Relaxed structures: MgY3Ga2

In MgY3Ga2, a fraction x of the Ga atoms was replaced by Si. Every composition used one cell of 12 atoms with 4 of these sites, and the atoms and the lattice relaxed.

MgY3Ga2 (P4/mmm), relaxed in r2SCAN (our DFT code):
{"group": "P4/mmm", "cell": {"a": 3.639, "c": 10.944}, "sites": [["Ga", "2h", 0.5, 0.5, 0.1653], ["Mg", "1d", 0.5, 0.5, 0.5], ["Y", "1a", 0, 0, 0], ["Y", "2g", 0, 0, 0.3184]]}

MgY3Ga2 (P4/mmm), relaxed in r2SCAN+D3(BJ)-ATM (our DFT code):
{"group": "P4/mmm", "cell": {"a": 3.623, "c": 10.89}, "sites": [["Ga", "2h", 0.5, 0.5, 0.1655], ["Mg", "1d", 0.5, 0.5, 0.5], ["Y", "1a", 0, 0, 0], ["Y", "2g", 0, 0, 0.3189]]}

MgY3Ga2 (P4/mmm), relaxed in MS-B86bl (VASP):
{"group": "P4/mmm", "cell": {"a": 3.656, "c": 10.951}, "sites": [["Ga", "2h", 0.5, 0.5, 0.1678], ["Mg", "1d", 0.5, 0.5, 0.5], ["Y", "1a", 0, 0, 0], ["Y", "2g", 0, 0, 0.3195]]}

Mg2Y6Ga3Si (I4mm), relaxed in PBEsol (our DFT code):
{"group": "I4mm", "cell": {"a": 5.055, "c": 21.699}, "sites": [["Ga", "2a", 0, 0, 0.4179], ["Ga", "2a", 0, 0, 0.5825], ["Ga", "2a", 0, 0, 0.9159], ["Mg", "2a", 0, 0, 0.2505], ["Mg", "2a", 0, 0, 0.7498], ["Si", "2a", 0, 0, 0.082], ["Y", "4b", 0, 0.5, 0.0012], ["Y", "4b", 0, 0.5, 0.1589], ["Y", "4b", 0, 0.5, 0.3405]]}

Mg2Y6Ga3Si (I4mm), relaxed in r2SCAN+D3(BJ)-ATM (our DFT code):
{"group": "I4mm", "cell": {"a": 5.115, "c": 21.664}, "sites": [["Ga", "2a", 0, 0, 0.4172], ["Ga", "2a", 0, 0, 0.5832], ["Ga", "2a", 0, 0, 0.915], ["Mg", "2a", 0, 0, 0.2507], ["Mg", "2a", 0, 0, 0.7499], ["Si", "2a", 0, 0, 0.0827], ["Y", "4b", 0, 0.5, 0.0012], ["Y", "4b", 0, 0.5, 0.1597], ["Y", "4b", 0, 0.5, 0.3398]]}

Mg2Y6Ga3Si (I4mm), relaxed in MS-B86bl (VASP):
{"group": "I4mm", "cell": {"a": 5.15, "c": 21.889}, "sites": [["Ga", "2a", 0, 0, 0.4161], ["Ga", "2a", 0, 0, 0.5839], ["Ga", "2a", 0, 0, 0.9157], ["Mg", "2a", 0, 0, 0.2505], ["Mg", "2a", 0, 0, 0.7497], ["Si", "2a", 0, 0, 0.0829], ["Y", "4b", 0, 0.5, 0.0013], ["Y", "4b", 0, 0.5, 0.1595], ["Y", "4b", 0, 0.5, 0.3398]]}

MgY3GaSi (I4/mmm), relaxed in PBEsol (our DFT code):
{"group": "I4/mmm", "cell": {"a": 5.024, "c": 21.772}, "sites": [["Ga", "4e", 0, 0, 0.1662], ["Mg", "2a", 0, 0, 0], ["Mg", "2b", 0, 0, 0.5], ["Si", "4e", 0, 0, 0.3319], ["Y", "4d", 0, 0.5, 0.25], ["Y", "8g", 0, 0.5, 0.0906]]}

MgY3GaSi (I4/mmm), relaxed in r2SCAN+D3(BJ)-ATM (our DFT code):
{"group": "I4/mmm", "cell": {"a": 5.091, "c": 21.676}, "sites": [["Ga", "4e", 0, 0, 0.1653], ["Mg", "2a", 0, 0, 0], ["Mg", "2b", 0, 0, 0.5], ["Si", "4e", 0, 0, 0.3327], ["Y", "4d", 0, 0.5, 0.25], ["Y", "8g", 0, 0.5, 0.0897]]}

MgY3GaSi (I4/mmm), relaxed in MS-B86bl (VASP):
{"group": "I4/mmm", "cell": {"a": 5.119, "c": 21.96}, "sites": [["Ga", "4e", 0, 0, 0.1659], ["Mg", "2a", 0, 0, 0], ["Mg", "2b", 0, 0, 0.5], ["Si", "4e", 0, 0, 0.3324], ["Y", "4d", 0, 0.5, 0.25], ["Y", "8g", 0, 0.5, 0.0903]]}

MgY3GaSi (I4/mmm), relaxed in HSE06 (our DFT code):
{"group": "I4/mmm", "cell": {"a": 5.095, "c": 21.876}, "sites": [["Ga", "4e", 0, 0, 0.1652], ["Mg", "2a", 0, 0, 0], ["Mg", "2b", 0, 0, 0.5], ["Si", "4e", 0, 0, 0.3332], ["Y", "4d", 0, 0.5, 0.25], ["Y", "8g", 0, 0.5, 0.0891]]}

Mg2Y6GaSi3 (I4mm), unstable to distortion according to a learned potential, relaxed in PBEsol (our DFT code):
{"group": "I4mm", "cell": {"a": 5.09, "c": 21.11}, "sites": [["Ga", "2a", 0, 0, 0.9165], ["Mg", "2a", 0, 0, 0.2491], ["Mg", "2a", 0, 0, 0.7497], ["Si", "2a", 0, 0, 0.0821], ["Si", "2a", 0, 0, 0.4169], ["Si", "2a", 0, 0, 0.5849], ["Y", "4b", 0, 0.5, 0.0021], ["Y", "4b", 0, 0.5, 0.1578], ["Y", "4b", 0, 0.5, 0.3405]]}

Mg2Y6GaSi3 (I4mm), unstable to distortion according to a learned potential, relaxed in r2SCAN+D3(BJ)-ATM (our DFT code):
{"group": "I4mm", "cell": {"a": 5.21, "c": 20.646}, "sites": [["Ga", "2a", 0, 0, 0.9171], ["Mg", "2a", 0, 0, 0.2487], ["Mg", "2a", 0, 0, 0.7481], ["Si", "2a", 0, 0, 0.08], ["Si", "2a", 0, 0, 0.417], ["Si", "2a", 0, 0, 0.5887], ["Y", "4b", 0, 0.5, 0.0033], ["Y", "4b", 0, 0.5, 0.1565], ["Y", "4b", 0, 0.5, 0.3404]]}

MgY3Si2 (P4/mmm), relaxed in r2SCAN (our DFT code):
{"group": "P4/mmm", "cell": {"a": 3.707, "c": 10.305}, "sites": [["Mg", "1d", 0.5, 0.5, 0.5], ["Si", "2h", 0.5, 0.5, 0.1696], ["Y", "1a", 0, 0, 0], ["Y", "2g", 0, 0, 0.3144]]}

MgY3Si2 (P4/mmm), relaxed in PBEsol (our DFT code):
{"group": "P4/mmm", "cell": {"a": 3.637, "c": 10.284}, "sites": [["Mg", "1d", 0.5, 0.5, 0.5], ["Si", "2h", 0.5, 0.5, 0.1671], ["Y", "1a", 0, 0, 0], ["Y", "2g", 0, 0, 0.3147]]}

MgY3Si2 (P4/mmm), relaxed in r2SCAN+D3(BJ)-ATM (our DFT code):
{"group": "P4/mmm", "cell": {"a": 3.69, "c": 10.244}, "sites": [["Mg", "1d", 0.5, 0.5, 0.5], ["Si", "2h", 0.5, 0.5, 0.1695], ["Y", "1a", 0, 0, 0], ["Y", "2g", 0, 0, 0.3151]]}

MgY3Si2 (P4/mmm), relaxed in MS-B86bl (VASP):
{"group": "P4/mmm", "cell": {"a": 3.705, "c": 10.412}, "sites": [["Mg", "1d", 0.5, 0.5, 0.5], ["Si", "2h", 0.5, 0.5, 0.1695], ["Y", "1a", 0, 0, 0], ["Y", "2g", 0, 0, 0.3148]]}

MgY3Si2 (P4/mmm), relaxed in HSE06 (our DFT code):
{"group": "P4/mmm", "cell": {"a": 3.695, "c": 10.327}, "sites": [["Mg", "1d", 0.5, 0.5, 0.5], ["Si", "2h", 0.5, 0.5, 0.1697], ["Y", "1a", 0, 0, 0], ["Y", "2g", 0, 0, 0.3145]]}
